Relaxed structures: MgCdSSe

In MgCdSSe, one Mg atom in 8 (next to 1 S and 3 Se) was replaced by Be, Na or Cu. All runs used one cell of 32 atoms, in which the atoms and the lattice relaxed.

MgCdSSe (Cm), relaxed in r2SCAN:
{"group": "Cm", "cell": {"a": 15.38, "b": 4.188, "c": 7.231, "beta": 117.9}, "sites": [["Cd", "2a", 0.2528, 0.5, 0.4193], ["Cd", "2a", 0.497, 0, 0.8277], ["Mg", "2a", 0.2586, 0, 0.9267], ["Mg", "2a", 0.4926, 0.5, 0.3276], ["S", "2a", 0.31, 0, 0.6495], ["S", "2a", 0.3117, 0.5, 0.1389], ["Se", "2a", 0.0576, 0.5, 0.2328], ["Se", "2a", 0.0682, 0, 0.7258]]}

MgCdSSe (Cm), relaxed in PBEsol:
{"group": "Cm", "cell": {"a": 15.274, "b": 4.17, "c": 7.184, "beta": 117.76}, "sites": [["Cd", "2a", 0.2529, 0.5, 0.4197], ["Cd", "2a", 0.4965, 0, 0.8269], ["Mg", "2a", 0.2591, 0, 0.9275], ["Mg", "2a", 0.4925, 0.5, 0.328], ["S", "2a", 0.3099, 0, 0.6472], ["S", "2a", 0.3112, 0.5, 0.1399], ["Se", "2a", 0.0581, 0.5, 0.2318], ["Se", "2a", 0.068, 0, 0.7272]]}

Be substituting for Mg (next to 1 S and 3 Se) in MgCdSSe (Cm), 1 in 8, relaxed in r2SCAN:
32
Lattice="-3.3669 4.1547 6.3344 3.3669 4.1547 -6.3344 -11.8976 -4.1547 -6.3085" pbc="T T T"
Cd -6.624 -0.042 -8.937
Mg -10.667 0.003 -8.399
Mg -3.064 2.077 -8.408
S -8.518 0.018 -7.188
Mg -8.471 -2.077 -5.857
Mg -0.9 4.181 -5.921
Mg -8.422 2.077 -5.784
Cd -12.384 -2.077 -5.184
Cd -4.819 0.016 -5.236
Cd -4.819 4.139 -5.236
Se 1.353 4.185 -4.634
Se -6.23 2.077 -4.347
S -10.213 2.077 -4.106
S -2.552 4.15 -4.108
S -10.131 -2.077 -4.034
Cd -2.446 6.232 -2.656
Cd -9.991 0.042 -2.603
Cd -2.497 2.077 -2.635
Mg -14.034 -0.003 -2.064
Be -6.392 2.077 -2.044
Se -7.583 0.174 -1.485
Se -0.102 2.077 -1.47
Se -7.583 3.98 -1.485
Se -0.087 6.232 -1.477
S -4.517 2.077 -1.013
S -11.885 -0.018 -0.854
S -4.299 6.232 -0.886
Mg -4.267 4.128 0.413
Cd -0.596 6.232 1.083
Se -9.611 2.077 1.738
Se -2.014 4.125 1.7
S -5.919 4.16 2.226

Be substituting for Mg (next to 1 S and 3 Se) in MgCdSSe (Cm), 1 in 8, relaxed in PBEsol:
32
Lattice="-3.3305 4.1366 6.2941 3.3305 4.1366 -6.2941 -11.8122 -4.1366 -6.2914" pbc="T T T"
Cd -6.576 -0.044 -8.9
Mg -10.59 0.003 -8.37
Mg -3.058 2.068 -8.366
S -8.447 0.02 -7.168
Mg -0.911 4.167 -5.902
Mg -8.424 -2.068 -5.848
Mg -8.363 2.068 -5.767
Cd -12.286 -2.068 -5.162
Cd -4.786 0.015 -5.207
Cd -4.786 4.122 -5.207
Se 1.337 4.169 -4.616
Se -6.18 2.068 -4.329
S -10.148 2.068 -4.086
S -2.544 4.131 -4.075
S -10.059 -2.068 -4.008
Cd -9.907 0.044 -2.606
Cd -2.478 2.068 -2.626
Cd -2.43 6.205 -2.649
Mg -13.921 -0.003 -2.076
Be -6.347 2.068 -2.048
Se -7.525 0.186 -1.482
Se -0.114 2.068 -1.451
Se -7.525 3.951 -1.482
Se -0.099 6.205 -1.462
S -4.483 2.068 -1.032
S -11.777 -0.02 -0.874
S -4.258 6.205 -0.894
Mg -4.241 4.106 0.392
Cd -0.591 6.205 1.084
Se -9.531 2.068 1.704
Se -1.993 4.105 1.678
S -5.874 4.142 2.219

Be substituting for Mg (next to 1 S and 3 Se) in MgCdSSe (Cm), 1 in 8, relaxed in HSE06:
32
Lattice="-3.3665 4.1597 6.3404 3.3665 4.1597 -6.3404 -11.8976 -4.1597 -6.3152" pbc="T T T"
Cd -6.621 -0.041 -8.949
Mg -10.663 0.003 -8.405
Mg -3.061 2.08 -8.414
S -8.514 0.018 -7.195
Mg -8.478 -2.08 -5.863
Mg -0.908 4.187 -5.929
Mg -8.425 2.08 -5.787
Cd -12.391 -2.08 -5.192
Cd -4.821 0.012 -5.241
Cd -4.821 4.148 -5.241
Se 1.352 4.188 -4.638
Se -6.226 2.08 -4.348
S -10.214 2.08 -4.106
S -2.555 4.157 -4.111
S -10.136 -2.08 -4.039
Cd -2.442 6.24 -2.66
Cd -9.988 0.041 -2.609
Cd -2.495 2.08 -2.645
Mg -14.029 -0.003 -2.065
Be -6.39 2.08 -2.047
Se -7.578 0.179 -1.486
Se -0.102 2.08 -1.471
Se -7.578 3.981 -1.486
Se -0.084 6.24 -1.477
S -4.517 2.08 -1.019
S -11.88 -0.018 -0.854
S -4.296 6.24 -0.887
Mg -4.274 4.133 0.411
Cd -0.597 6.24 1.084
Se -9.613 2.08 1.741
Se -2.014 4.132 1.703
S -5.921 4.163 2.229

Na substituting for Mg (next to 1 S and 3 Se) in MgCdSSe (Cm), 1 in 8, spin-polarized, relaxed in r2SCAN:
32
Lattice="-3.3673 4.1725 6.3865 3.3673 4.1725 -6.3865 -12.1822 -4.1725 -6.5093" pbc="T T T"
Cd -6.987 0.029 -9.184
Mg -10.963 -0.002 -8.577
Mg -3.145 2.086 -8.534
S -8.823 -0.01 -7.377
Mg -8.679 -2.086 -6.004
Mg -8.692 2.086 -6.048
Mg -0.835 4.167 -5.906
Cd -4.913 0.002 -5.367
Cd -12.659 2.086 -5.412
Cd -4.913 4.17 -5.367
Se -6.421 2.086 -4.834
Se 1.412 4.142 -4.604
S -10.475 -2.086 -4.308
S -10.402 2.086 -4.252
S -2.652 4.164 -4.201
Cd -10.355 -0.029 -2.797
Cd -2.513 2.086 -2.682
Cd -2.527 6.259 -2.721
Mg -14.331 0.002 -2.191
Na -6.42 2.086 -2.063
Se -8.018 -0.114 -1.577
Se -8.018 4.287 -1.577
Se -0.118 2.086 -1.515
Se -0.144 6.259 -1.51
S -12.19 0.01 -0.99
S -4.379 6.259 -0.917
S -4.151 2.086 -0.766
Mg -4.202 4.178 0.481
Cd -0.586 2.086 1.057
Se -9.757 2.086 1.672
Se -1.955 4.203 1.782
S -6.019 4.181 2.185

Na substituting for Mg (next to 1 S and 3 Se) in MgCdSSe (Cm), 1 in 8, spin-polarized, relaxed in PBEsol:
32
Lattice="-3.3376 4.1519 6.3385 3.3376 4.1519 -6.3385 -12.1237 -4.1519 -6.4861" pbc="T T T"
Cd -6.97 0.031 -9.137
Mg -10.912 0 -8.536
Mg -3.135 2.076 -8.484
S -8.776 -0.01 -7.343
Mg -8.64 -2.076 -5.975
Mg -8.648 2.076 -6.018
Mg -0.836 4.142 -5.865
Cd -12.587 2.076 -5.395
Cd -4.891 0.011 -5.346
Cd -4.891 4.141 -5.346
Se -6.384 2.076 -4.802
Se 1.409 4.12 -4.579
S -10.438 -2.076 -4.286
S -10.358 2.076 -4.226
S -2.657 4.143 -4.17
Cd -10.308 -0.031 -2.799
Cd -2.505 2.076 -2.676
Cd -2.522 6.228 -2.714
Mg -14.25 0 -2.197
Na -6.378 2.076 -2.042
Se -7.991 -0.113 -1.588
Se -7.991 4.264 -1.588
Se -0.135 2.076 -1.51
Se -0.165 6.228 -1.501
S -12.113 0.01 -1.004
S -4.347 6.228 -0.922
S -4.114 2.076 -0.766
Mg -4.174 4.161 0.474
Cd -0.581 2.076 1.048
Se -9.683 2.076 1.631
Se -1.929 4.184 1.76
S -5.995 4.161 2.169

Cu substituting for Mg (next to 1 S and 3 Se) in MgCdSSe (Cm), 1 in 8, spin-polarized, relaxed in r2SCAN:
32
Lattice="-3.348 4.1587 6.3367 3.348 4.1587 -6.3367 -12.0125 -4.1587 -6.4068" pbc="T T T"
Cd -6.766 -0.015 -9.038
Mg -10.794 0 -8.483
Mg -3.104 2.079 -8.45
S -8.645 0.006 -7.277
Mg -8.554 -2.079 -5.932
Mg -8.544 2.079 -5.909
Mg -0.889 4.175 -5.903
Cd -12.527 -2.079 -5.302
Cd -4.858 0.013 -5.291
Cd -12.564 2.079 -5.316
Cd -4.858 4.146 -5.291
Se 1.358 4.167 -4.614
Se -6.327 2.079 -4.522
S -10.26 -2.079 -4.158
S -10.291 2.079 -4.182
S -2.608 4.149 -4.135
Cd -10.114 0.015 -2.701
Cd -2.479 6.238 -2.678
Cd -2.513 2.079 -2.636
Mg -14.142 0 -2.146
Cu -6.404 2.079 -2.104
Se -7.721 0.098 -1.551
Se -7.721 4.06 -1.551
Se -0.116 2.079 -1.483
Se -0.113 6.238 -1.488
S -11.993 -0.006 -0.94
S -4.414 2.079 -0.926
S -4.332 6.238 -0.9
Mg -4.237 4.142 0.433
Se -9.655 2.079 1.68
Se -1.99 4.15 1.722
S -5.956 4.168 2.202

Cu substituting for Mg (next to 1 S and 3 Se) in MgCdSSe (Cm), 1 in 8, spin-polarized, relaxed in PBEsol:
32
Lattice="-3.3144 4.1374 6.289 3.3144 4.1374 -6.289 -11.9408 -4.1374 -6.3843" pbc="T T T"
Cd -6.73 -0.016 -8.987
Mg -10.728 0.002 -8.445
Mg -3.107 2.069 -8.39
S -8.586 0.009 -7.245
Mg -8.511 -2.069 -5.91
Mg -8.49 2.069 -5.876
Mg -0.898 4.159 -5.877
Cd -12.442 -2.069 -5.282
Cd -4.831 0.017 -5.266
Cd -12.483 2.069 -5.299
Cd -4.831 4.12 -5.266
Se 1.346 4.148 -4.592
Se -6.279 2.069 -4.483
S -10.239 2.069 -4.157
S -10.204 -2.069 -4.129
S -2.607 4.128 -4.103
Cd -10.044 0.016 -2.698
Cd -2.473 6.206 -2.671
Cd -2.498 2.069 -2.628
Mg -14.042 -0.002 -2.156
Cu -6.358 2.069 -2.095
Se -7.674 0.119 -1.555
Se -7.674 4.018 -1.555
Se -0.129 2.069 -1.472
Se -0.131 6.206 -1.479
S -11.9 -0.009 -0.956
S -4.391 2.069 -0.951
S -4.298 6.206 -0.907
Mg -4.212 4.115 0.412
Se -9.578 2.069 1.647
Se -1.969 4.127 1.697
S -5.921 4.147 2.185
